Relaxed structures: Nb2MoWPt2Al10

In Nb2MoWPt2Al10 at 5 GPa, every Nb atom was replaced by Ti or Ta. Each began in the structure of Nb2MoWPt2Al10, and the atoms and the lattice relaxed at 5 GPa within its symmetry.

Nb2MoWPt2Al10 (Fmm2), at 5 GPa, relaxed in vdW-DF2 (VASP):
{"group": "Fmm2", "cell": {"a": 7.458, "b": 7.604, "c": 17.775}, "sites": [["Al", "4a", 0, 0, 0.2612], ["Al", "4a", 0, 0, 0.7614], ["Al", "8b", 0.25, 0.25, 0.4897], ["Al", "8c", 0, 0.2497, 0.1229], ["Al", "8d", 0.2492, 0, 0.3765], ["Al", "8d", 0.2497, 0, 0.6225], ["Mo", "4a", 0, 0, 0.5075], ["Nb", "8b", 0.25, 0.25, 0.2431], ["Pt", "8c", 0, 0.2494, 0.8764], ["W", "4a", 0, 0, 0.0076]]}

Ti2MoWPt2Al10 (Fmm2), at 5 GPa, relaxed in r2SCAN (VASP):
{"group": "Fmm2", "cell": {"a": 7.299, "b": 7.597, "c": 16.888}, "sites": [["Al", "4a", 0, 0, 0.2577], ["Al", "4a", 0, 0, 0.7578], ["Al", "8b", 0.25, 0.25, 0.4909], ["Al", "8c", 0, 0.2494, 0.1247], ["Al", "8d", 0.2487, 0, 0.3779], ["Al", "8d", 0.2496, 0, 0.6247], ["Mo", "4a", 0, 0, 0.5047], ["Pt", "8c", 0, 0.2493, 0.8711], ["Ti", "8b", 0.25, 0.25, 0.2485], ["W", "4a", 0, 0, 0.0045]]}

Ti2MoWPt2Al10 (Fmm2), at 5 GPa, relaxed in PBEsol (VASP):
{"group": "Fmm2", "cell": {"a": 7.283, "b": 7.582, "c": 16.848}, "sites": [["Al", "4a", 0, 0, 0.2577], ["Al", "4a", 0, 0, 0.758], ["Al", "8b", 0.25, 0.25, 0.4909], ["Al", "8c", 0, 0.2495, 0.1247], ["Al", "8d", 0.2485, 0, 0.3774], ["Al", "8d", 0.2496, 0, 0.6247], ["Mo", "4a", 0, 0, 0.5044], ["Pt", "8c", 0, 0.2492, 0.8716], ["Ti", "8b", 0.25, 0.25, 0.2486], ["W", "4a", 0, 0, 0.0041]]}

Ti2MoWPt2Al10 (Fmm2), at 5 GPa, relaxed in vdW-DF2 (VASP):
{"group": "Fmm2", "cell": {"a": 7.414, "b": 7.698, "c": 17.351}, "sites": [["Al", "4a", 0, 0, 0.257], ["Al", "4a", 0, 0, 0.7572], ["Al", "8b", 0.25, 0.25, 0.4908], ["Al", "8c", 0, 0.2495, 0.1254], ["Al", "8d", 0.249, 0, 0.3774], ["Al", "8d", 0.2496, 0, 0.6253], ["Mo", "4a", 0, 0, 0.5064], ["Pt", "8c", 0, 0.2495, 0.871], ["Ti", "8b", 0.25, 0.25, 0.2466], ["W", "4a", 0, 0, 0.0064]]}

Ta2MoWPt2Al10 (Fmm2), at 5 GPa, relaxed in r2SCAN (VASP):
{"group": "Fmm2", "cell": {"a": 7.352, "b": 7.5, "c": 17.181}, "sites": [["Al", "4a", 0, 0, 0.2612], ["Al", "4a", 0, 0, 0.7612], ["Al", "8b", 0.25, 0.25, 0.4901], ["Al", "8c", 0, 0.2496, 0.1231], ["Al", "8d", 0.2492, 0, 0.3769], ["Al", "8d", 0.2498, 0, 0.6225], ["Mo", "4a", 0, 0, 0.5054], ["Pt", "8c", 0, 0.2493, 0.8759], ["Ta", "8b", 0.25, 0.25, 0.2448], ["W", "4a", 0, 0, 0.0054]]}

Ta2MoWPt2Al10 (Fmm2), at 5 GPa, relaxed in PBEsol (VASP):
{"group": "Fmm2", "cell": {"a": 7.343, "b": 7.496, "c": 17.113}, "sites": [["Al", "4a", 0, 0, 0.2608], ["Al", "4a", 0, 0, 0.761], ["Al", "8b", 0.25, 0.25, 0.4902], ["Al", "8c", 0, 0.2497, 0.1232], ["Al", "8d", 0.2489, 0, 0.3769], ["Al", "8d", 0.2498, 0, 0.6226], ["Mo", "4a", 0, 0, 0.505], ["Pt", "8c", 0, 0.2493, 0.876], ["Ta", "8b", 0.25, 0.25, 0.2453], ["W", "4a", 0, 0, 0.0049]]}

Ta2MoWPt2Al10 (Fmm2), at 5 GPa, relaxed in vdW-DF2 (VASP):
{"group": "Fmm2", "cell": {"a": 7.461, "b": 7.619, "c": 17.711}, "sites": [["Al", "4a", 0, 0, 0.2615], ["Al", "4a", 0, 0, 0.7616], ["Al", "8b", 0.25, 0.25, 0.4896], ["Al", "8c", 0, 0.2497, 0.123], ["Al", "8d", 0.2494, 0, 0.3769], ["Al", "8d", 0.2497, 0, 0.6225], ["Mo", "4a", 0, 0, 0.5074], ["Pt", "8c", 0, 0.2495, 0.8758], ["Ta", "8b", 0.25, 0.25, 0.2431], ["W", "4a", 0, 0, 0.0075]]}
